Relaxed structures: HfSi3O8

One point defect at a time was put into HfSi3O8: O vacancy (site 2 of 4); Si vacancy (site 1 of 3); Si vacancy (site 3 of 3). The perfect cell has 24 atoms. Its lattice was held, and the atoms relaxed.

A neutral O vacancy (site 2 of 4) in HfSi3O8 (P2), 24-atom cell, relaxed in PBE (VASP):
23
Lattice="-4.2248 0 4.5777 4.5718 0 4.9008 4.3983 5.147 0.1615" pbc="T T T"
O 1.106 0.691 0.874
O 3.465 4.692 1.813
Si 0.096 0.841 2.405
Si 2.125 3.886 2.58
O 5.557 4.563 3.222
O 1.069 1.963 3.399
O 3.116 3.078 3.786
O -0.973 0.558 3.89
O 3.507 0.672 4.003
Si 2.267 1.722 4.669
Hf 0.167 4.12 4.652
Si -1.874 1.702 4.86
Hf 4.58 3.961 4.919
O 1.322 0.58 5.616
O 1.64 3.128 5.645
O 6.062 3.135 6.048
O -0.724 1.962 6.069
O 3.585 2.071 6.394
O 3.699 4.569 6.659
Si 0.211 0.931 7.015
Si 2.434 3.263 7.185
O 1.314 1.999 7.891
O 3.241 3.054 8.717

A neutral Si vacancy (site 1 of 3) in HfSi3O8 (P2), 24-atom cell, relaxed in PBE (VASP):
23
Lattice="-4.2248 0 4.5777 4.5718 0 4.9008 4.3983 5.147 0.1615" pbc="T T T"
O 1.158 0.69 0.917
O 3.48 4.844 1.799
Si 0.07 0.855 2.401
O 5.54 4.559 3.188
O 1.009 1.938 3.359
O -0.965 0.617 3.937
O 3.148 3.014 3.938
O 3.414 0.69 3.984
Si 2.193 1.73 4.538
Hf 0.174 4.205 4.739
Si -1.846 1.73 4.941
Hf 4.572 3.975 4.901
O 1.312 0.617 5.541
O 1.68 3.108 5.614
O 5.995 3.014 5.863
O -0.662 1.938 6.119
O 3.65 2.11 6.551
O 3.603 4.559 6.613
Si 0.277 0.855 7.078
Si 2.459 3.297 7.19
O 1.269 2.11 7.828
O 5.664 4.844 8.003
O 3.239 3.108 8.766

A neutral Si vacancy (site 3 of 3) in HfSi3O8 (P2), 24-atom cell, spin-polarized, relaxed in PBE (VASP):
23
Lattice="-4.2248 0 4.5777 4.5718 0 4.9008 4.3983 5.147 0.1615" pbc="T T T"
O 3.124 4.493 1.894
Si 2.149 3.257 2.505
O 5.846 4.493 3.169
O 1.309 2.014 3.401
O 3.195 3.174 3.943
O -1.044 0.632 4.032
O 3.505 0.733 4.032
Si -2.026 1.817 4.658
Hf 4.649 4.33 4.674
Si 2.373 1.847 4.82
Hf 0.097 4.33 4.966
O -3.007 0.632 5.285
O 1.24 0.733 5.608
O 1.55 3.174 5.697
O 5.874 3.05 5.849
O 3.436 2.014 6.239
O -0.932 1.986 6.281
O 3.719 4.553 6.58
Si 0.26 0.824 7.109
Si 2.596 3.257 7.135
O 1.452 1.986 7.936
O 5.599 4.553 7.96
O 3.443 3.05 8.692
